Crystal record: TmCoP2 (P4/nmm)

The starting structure is that of GdAuAs2 (Cmce), with Gd replaced by Tm, Au replaced by Co, and As replaced by P.

Method
VASP relaxed the atoms and the lattice in PBE, with PBE PAW potentials (P, Co, Tm_3), a 520 eV cutoff, Gaussian smearing of 0.1 eV and 7×7×2 k-points along the computed cell's own vectors. The spins are collinear and spin–orbit coupling is left out, so no moment has an orbital part. An atom's moment is the part within a sphere round it, so the atoms' moments needn't add up to the cell's. In a test, a search of spin orders like the one below ended with antiparallel spins for three in four known antiferromagnets, and with parallel ones for seven in eight ferromagnets.

Computing times, on virtual CPUs of a shared Intel Xeon server
Method | k-points | Work | Runs | Total CPU time
PBE (VASP) | 7×7×2 | 1 cell of 16 atoms, relaxed | 7 | 3.6 h
A total includes any relaxation, mostly from another method's geometry, and further runs for band edges, spin states, other properties or references, whose cells and meshes can differ.

The 4f electrons of Tm are frozen in the core, as in Tm³⁺, so no computed moment includes theirs. By Hund's rules the free ion has 7 μB, from spin and orbit together, and a crystal's field can lower that. The PBE formation energy is against the pure elements, each relaxed by the same method, and has no fitted corrections. In a test on known compounds, such values lay typically 0.05 eV per atom from measured enthalpies, and over 0.18 in one case of ten. It doesn't show whether the crystal is stable against other compounds.

Results
Net spin moment of the 16-atom cell, without the 4f electrons of Tm: PBE gives 1.12 μB
Formation energy: PBE gives −1.015 eV/atom
Volume: PBE gives 15.74 Å³ per atom

In PBE the state given has parallel spins, and no gap or one of under 0.1 eV. Its spins started with sizes of 2.5 μB on Co. The crystal was first relaxed from a start with parallel spins, and two other patterns of signs were then tried at that geometry. The first state is the one given. The nearest other had antiparallel spins that cancel, and lay within 1 meV per atom of Co of it, above or below. So small a difference leaves the true order open. The relaxation kept the symmetry of the atoms and their starting spins. Any distortions of under 0.02 Å were then averaged out. The crystal started in the space group Cmce and ended in P4/nmm.

Structure
The crystal is tetragonal, P4/nmm (No. 129, origin choice 1), with a = 3.673 Å, c = 9.337 Å. These and the sites are of the conventional cell, and the computed one has 16 atoms.

Element | Site | Position | Spin moment in PBE, without the 4f electrons of Tm (μB)
P | 2c | 1/2, 0, 0.3655 | 0.00
P | 2a | 0, 0, 0 | 0.00
Co | 2b | 0, 0, 1/2 | 0.28
Tm | 2c | 0, 1/2, 0.2319 | 0.00